Relaxed structures: Ti2Rh

Biaxial strain was applied to Ti2Rh in the (100) plane. Positive strain is tensile. The atoms and the rest of the lattice relaxed, so that the only stress is the imposed one.

Ti2Rh (I4/mmm), relaxed in SCAN+rVV10 (VASP):
{"group": "I4/mmm", "cell": {"a": 3.033, "c": 9.799}, "sites": [["Rh", "2a", 0, 0, 0], ["Ti", "4e", 0, 0, 0.3389]]}

Ti2Rh (I4/mmm), -1% biaxial strain in the (100) plane, relaxed in r2SCAN (our DFT code):
{"group": "Immm", "cell": {"a": 3.019, "b": 3.073, "c": 9.708}, "sites": [["Rh", "2a", 0, 0, 0], ["Ti", "4i", 0, 0, 0.3382]]}

Ti2Rh (I4/mmm), -1% biaxial strain in the (100) plane, relaxed in PBEsol (our DFT code):
{"group": "Immm", "cell": {"a": 3.003, "b": 3.06, "c": 9.587}, "sites": [["Rh", "2a", 0, 0, 0], ["Ti", "4i", 0, 0, 0.3378]]}

Ti2Rh (I4/mmm), -1% biaxial strain in the (100) plane, relaxed in r2SCAN+D3(BJ)-ATM (our DFT code):
{"group": "Immm", "cell": {"a": 3.011, "b": 3.065, "c": 9.675}, "sites": [["Rh", "2a", 0, 0, 0], ["Ti", "4i", 0, 0, 0.338]]}

Ti2Rh (I4/mmm), -1% biaxial strain in the (100) plane, relaxed in SCAN+rVV10 (VASP):
{"group": "Immm", "cell": {"a": 3.003, "b": 3.058, "c": 9.702}, "sites": [["Rh", "2a", 0, 0, 0], ["Ti", "4i", 0, 0, 0.3385]]}

Ti2Rh (I4/mmm), -1% biaxial strain in the (100) plane, relaxed in HSE06 (our DFT code):
{"group": "Immm", "cell": {"a": 2.996, "b": 3.046, "c": 9.771}, "sites": [["Rh", "2a", 0, 0, 0], ["Ti", "4i", 0, 0, 0.3381]]}

Ti2Rh (I4/mmm), -0.5% biaxial strain in the (100) plane, relaxed in r2SCAN (our DFT code):
{"group": "Immm", "cell": {"a": 3.035, "b": 3.061, "c": 9.757}, "sites": [["Rh", "2a", 0, 0, 0], ["Ti", "4i", 0, 0, 0.3383]]}

Ti2Rh (I4/mmm), -0.5% biaxial strain in the (100) plane, relaxed in PBEsol (our DFT code):
{"group": "Immm", "cell": {"a": 3.018, "b": 3.047, "c": 9.635}, "sites": [["Rh", "2a", 0, 0, 0], ["Ti", "4i", 0, 0, 0.3379]]}

Ti2Rh (I4/mmm), -0.5% biaxial strain in the (100) plane, relaxed in r2SCAN+D3(BJ)-ATM (our DFT code):
{"group": "Immm", "cell": {"a": 3.026, "b": 3.052, "c": 9.724}, "sites": [["Rh", "2a", 0, 0, 0], ["Ti", "4i", 0, 0, 0.3381]]}

Ti2Rh (I4/mmm), -0.5% biaxial strain in the (100) plane, relaxed in SCAN+rVV10 (VASP):
{"group": "Immm", "cell": {"a": 3.018, "b": 3.045, "c": 9.751}, "sites": [["Rh", "2a", 0, 0, 0], ["Ti", "4i", 0, 0, 0.3387]]}

Ti2Rh (I4/mmm), -0.5% biaxial strain in the (100) plane, relaxed in HSE06 (our DFT code):
{"group": "Immm", "cell": {"a": 3.011, "b": 3.036, "c": 9.82}, "sites": [["Rh", "2a", 0, 0, 0], ["Ti", "4i", 0, 0, 0.3382]]}

Ti2Rh (I4/mmm), +0.5% biaxial strain in the (100) plane, relaxed in r2SCAN (our DFT code):
{"group": "Immm", "cell": {"a": 3.039, "b": 3.065, "c": 9.855}, "sites": [["Rh", "2a", 0, 0, 0], ["Ti", "4i", 0, 0, 0.3386]]}

Ti2Rh (I4/mmm), +0.5% biaxial strain in the (100) plane, relaxed in PBEsol (our DFT code):
{"group": "Immm", "cell": {"a": 3.021, "b": 3.049, "c": 9.732}, "sites": [["Rh", "2a", 0, 0, 0], ["Ti", "4i", 0, 0, 0.3381]]}

Ti2Rh (I4/mmm), +0.5% biaxial strain in the (100) plane, relaxed in r2SCAN+D3(BJ)-ATM (our DFT code):
{"group": "Immm", "cell": {"a": 3.031, "b": 3.056, "c": 9.821}, "sites": [["Rh", "2a", 0, 0, 0], ["Ti", "4i", 0, 0, 0.3384]]}

Ti2Rh (I4/mmm), +0.5% biaxial strain in the (100) plane, relaxed in SCAN+rVV10 (VASP):
{"group": "Immm", "cell": {"a": 3.023, "b": 3.049, "c": 9.849}, "sites": [["Rh", "2a", 0, 0, 0], ["Ti", "4i", 0, 0, 0.339]]}

Ti2Rh (I4/mmm), +0.5% biaxial strain in the (100) plane, relaxed in HSE06 (our DFT code):
{"group": "Immm", "cell": {"a": 3.016, "b": 3.041, "c": 9.919}, "sites": [["Rh", "2a", 0, 0, 0], ["Ti", "4i", 0, 0, 0.3384]]}

Ti2Rh (I4/mmm), +1% biaxial strain in the (100) plane, relaxed in r2SCAN (our DFT code):
{"group": "Immm", "cell": {"a": 3.029, "b": 3.08, "c": 9.904}, "sites": [["Rh", "2a", 0, 0, 0], ["Ti", "4i", 0, 0, 0.3387]]}

Ti2Rh (I4/mmm), +1% biaxial strain in the (100) plane, relaxed in PBEsol (our DFT code):
{"group": "Immm", "cell": {"a": 3.01, "b": 3.064, "c": 9.781}, "sites": [["Rh", "2a", 0, 0, 0], ["Ti", "4i", 0, 0, 0.3383]]}

Ti2Rh (I4/mmm), +1% biaxial strain in the (100) plane, relaxed in AM05 (VASP):
{"group": "Immm", "cell": {"a": 3.009, "b": 3.062, "c": 9.768}, "sites": [["Rh", "2a", 0, 0, 0], ["Ti", "4i", 0, 0, 0.3383]]}

Ti2Rh (I4/mmm), +1% biaxial strain in the (100) plane, relaxed in r2SCAN+D3(BJ)-ATM (our DFT code):
{"group": "Immm", "cell": {"a": 3.02, "b": 3.072, "c": 9.87}, "sites": [["Rh", "2a", 0, 0, 0], ["Ti", "4i", 0, 0, 0.3386]]}

Ti2Rh (I4/mmm), +1% biaxial strain in the (100) plane, relaxed in SCAN+rVV10 (VASP):
{"group": "Immm", "cell": {"a": 3.013, "b": 3.064, "c": 9.898}, "sites": [["Rh", "2a", 0, 0, 0], ["Ti", "4i", 0, 0, 0.3391]]}

Ti2Rh (I4/mmm), +1% biaxial strain in the (100) plane, relaxed in HSE06 (our DFT code):
{"group": "Immm", "cell": {"a": 3.007, "b": 3.056, "c": 9.969}, "sites": [["Rh", "2a", 0, 0, 0], ["Ti", "4i", 0, 0, 0.3385]]}

Ti2Rh (I4/mmm), +1% biaxial strain in the (100) plane, relaxed in optB88-vdW (CP2K):
{"group": "Immm", "cell": {"a": 3.039, "b": 3.095, "c": 9.896}, "sites": [["Rh", "2a", 0, 0, 0], ["Ti", "4i", 0, 0, 0.3379]]}

Ti2Rh (I4/mmm), +1% biaxial strain in the (100) plane, other dimensions held, relaxed in r2SCAN (our DFT code):
{"group": "Immm", "cell": {"a": 3.05, "b": 3.08, "c": 9.904}, "sites": [["Rh", "2a", 0, 0, 0], ["Ti", "4i", 0, 0, 0.3388]]}

Ti2Rh (I4/mmm), +1% biaxial strain in the (100) plane, other dimensions held, relaxed in PBEsol (our DFT code):
{"group": "Immm", "cell": {"a": 3.033, "b": 3.064, "c": 9.781}, "sites": [["Rh", "2a", 0, 0, 0], ["Ti", "4i", 0, 0, 0.3384]]}

Ti2Rh (I4/mmm), +1% biaxial strain in the (100) plane, other dimensions held, relaxed in r2SCAN+D3(BJ)-ATM (our DFT code):
{"group": "Immm", "cell": {"a": 3.041, "b": 3.072, "c": 9.87}, "sites": [["Rh", "2a", 0, 0, 0], ["Ti", "4i", 0, 0, 0.3386]]}

Ti2Rh (I4/mmm), +1% biaxial strain in the (100) plane, other dimensions held, relaxed in SCAN+rVV10 (VASP):
{"group": "Immm", "cell": {"a": 3.033, "b": 3.064, "c": 9.898}, "sites": [["Rh", "2a", 0, 0, 0], ["Ti", "4i", 0, 0, 0.3392]]}

Ti2Rh (I4/mmm), +1% biaxial strain in the (100) plane, other dimensions held, relaxed in HSE06 (our DFT code):
{"group": "Immm", "cell": {"a": 3.026, "b": 3.056, "c": 9.969}, "sites": [["Rh", "2a", 0, 0, 0], ["Ti", "4i", 0, 0, 0.3385]]}
